Computed properties of Mn4Rh4BiSb3 (P-43m)

Mn4Rh4BiSb3 was built from MnRhSb (F-43m) by replacing 25% of the Sb by Bi in an ordered pattern.

How was it computed?
r2SCAN: meta-GGA DFT (our DFT code), gave the structure
HSE06: hybrid DFT (our DFT code), relaxed for itself
PBEsol: plane-wave DFT (our DFT code), relaxed for itself

Computing times, on virtual CPUs of a shared AMD EPYC server
Method | k-points | One run
r2SCAN (our DFT code) | 5×5×5 | 1.8 min on 1 CPU
PBEsol (our DFT code) | 5×5×5 | 67 s on 1 CPU
mBEEF (VASP) | 5×5×5 | not given
r2SCAN+rVV10 (our DFT code) | 5×5×5 | 37 s on 2 CPUs
HSE03 (our DFT code) | 5×5×5 | 77 s on 12 CPUs
HSE06 (our DFT code) | 5×5×5 | 80 s on 12 CPUs
PBEsol+DMFT (w2dynamics) | 6×6×6 | not given
One run is the wall time to compute the 12-atom cell from scratch, at fixed geometry with those k-points, plus any analysis of its bands, orbitals and charges, which differs between methods. DMFT's k-points and times are for primitive cells, which can have fewer atoms, and one run covers its bands and all the iterations of its loop.

r2SCAN tends to overstate a metal's moments. The formation energy's elemental references include antiferromagnetic fcc Mn. HSE06 tends to make a metal's bands too wide and its moments too large, so a GGA is often nearer to measurement. Bulk Mn4Rh4BiSb3 was computed with parallel spins. At its relaxed geometry under PBEsol, the lower of two antiparallel starts ends about 40 meV per magnetic atom higher, and no other order was tried.

Where are the atoms?
The crystal is cubic (P-43m). Its primitive cell in POSCAR format:
Mn4Rh4BiSb3
1.0
0 0 6.1398
6.1398 0 0
0 6.1398 0
Mn Rh Bi Sb
4 4 1 3
Direct
0 0 0
0 0.5 0.5
0.5 0 0.5
0.5 0.5 0
0.7559 0.7559 0.7559
0.7559 0.2441 0.2441
0.2441 0.7559 0.2441
0.2441 0.2441 0.7559
0.5 0.5 0.5
0.5 0 0
0 0.5 0
0 0 0.5

What is known of its stability?
At 0 K, r2SCAN finds no imaginary vibration at the zone centre.

What does the calculation predict?
Property | Method and value
Formation energy (eV/atom) | r2SCAN gives −0.402, HSE06 gives −0.520, PBEsol gives −0.119
Spin moment per atom (μB) | r2SCAN gives 1.24, HSE06 gives 1.32, PBEsol gives 1.09
Volume per atom (Å³) | r2SCAN gives 19.29, HSE06 gives 19.51, PBEsol gives 18.41
Bulk modulus (GPa) | PBEsol gives 125

It has no band gap in r2SCAN. It has none in HSE03 or HSE06 either. The machine-learned potential SevenNet-l3i5 disagrees on the bulk modulus, giving 93 GPa. Dynamical mean-field theory (PBEsol+DMFT in w2dynamics; U = 6 eV and J = 0.76 eV on Mn d; U = 4.5 eV and J = 0.67 eV on Rh d; a static U of 2 eV on Sb p) describes the paramagnet at 600 K. Such results depend on U and J, and some true Mott insulators stay metals. The paramagnet is a bad metal, in which d electrons of Mn scatter too strongly to form quasiparticles, so it has no mass enhancement. It has unscreened d moments of up to 3.8 μB.